Computed properties of Sb3As5O14 (P-1)

This crystal was built from Bi4O7 (P-1) by replacing 37.5% of the Bi by Sb in an ordered pattern, then replacing Bi by As.

VASP relaxed the cell in PBEsol, with PBE PAW potentials (O, As, Sb), a 520 eV cutoff, Gaussian smearing of 0.02 eV. That geometry also served for G0W0@PBEsol (VASP). A copy was also relaxed with the machine-learned potential SevenNet-l3i5+D3(BJ).

Computing times, on virtual CPUs of a shared Intel Xeon server
Method | k-points | One run
PBEsol (VASP) | 4×4×3 | 4.1 min on 2 CPUs
r2SCAN (VASP) | 4×4×3 | 5 min on 4 CPUs
HLE17 (VASP) | 4×4×3 | 8.6 min on 4 CPUs
r2SCAN0 (VASP) | 2×2×2 | 4.7 min on 16 CPUs
HSE06 (VASP) | 2×2×2 | 5 min on 16 CPUs
G0W0@PBEsol (VASP) | 2×2×2 | 41 min on 16 CPUs
SevenNet-l3i5+D3(BJ) | n/a | 1.7 s on 1 CPU
One run is the wall time to compute the 22-atom cell from scratch, at fixed geometry with those k-points, plus any analysis of its bands, orbitals and charges, which differs between methods.

An atom moved by 1.2 Å as the cell relaxed, so its bonds may not be those that it was built with. The G0W0@PBEsol gap is rough, as its basis and k-mesh aren't fully converged. Spin-orbit coupling is left out of the properties listed below, though the crystal holds Sb.

The crystal is triclinic, P-1 (No. 2), with a = 6.555 Å, b = 7.079 Å, c = 7.194 Å, α = 69.0°, β = 74.8°, γ = 82.8°. Its sites are O 2i (0.874, 0.261, 0.041), 2i (0.231, 0.450, 0.810), 2i (0.125, 0.129, 0.701), 2i (0.160, 0.359, 0.186), 2i (0.274, 0.025, 0.066), 2i (0.538, 0.302, 0.562), 2i (0.457, 0.109, 0.341); Sb 1a (0, 0, 0), 2i (0.241, 0.406, 0.541); As 1c (0, 1/2, 0), 2i (0.689, 0.119, 0.444), 2i (0.390, 0.248, 0.044).

Band gap (eV): PBEsol gives 2.28, G0W0@PBEsol gives 3.67
Formation energy (eV/atom): PBEsol gives −1.267, SevenNet-l3i5+D3(BJ) gives −1.227
Volume per atom (Å³): PBEsol gives 13.67, SevenNet-l3i5+D3(BJ) gives 13.38
Bulk modulus (GPa): SevenNet-l3i5+D3(BJ) gives 31

In PBEsol the gap is indirect.

At 0 K, SevenNet-l3i5+D3(BJ) finds no imaginary vibration in a supercell of 44 atoms.